Relaxed structures: TlNaPb2I6

In TlNaPb2I6, every Pb atom was replaced by Sn or Ba. Each began in the structure of TlNaPb2I6, and the atoms and the lattice relaxed within its symmetry.

TlNaBa2I6 (P4/mmm), held on the lattice of TlNaPb2I6, relaxed in PBEsol (VASP):
{"group": "P4/mmm", "cell": {"a": 6.194, "c": 12.455}, "sites": [["Ba", "2g", 0, 0, 0.2509], ["I", "1a", 0, 0, 0], ["I", "1b", 0, 0, 0.5], ["I", "4i", 0, 0.5, 0.3025], ["Na", "1c", 0.5, 0.5, 0], ["Tl", "1d", 0.5, 0.5, 0.5]]}
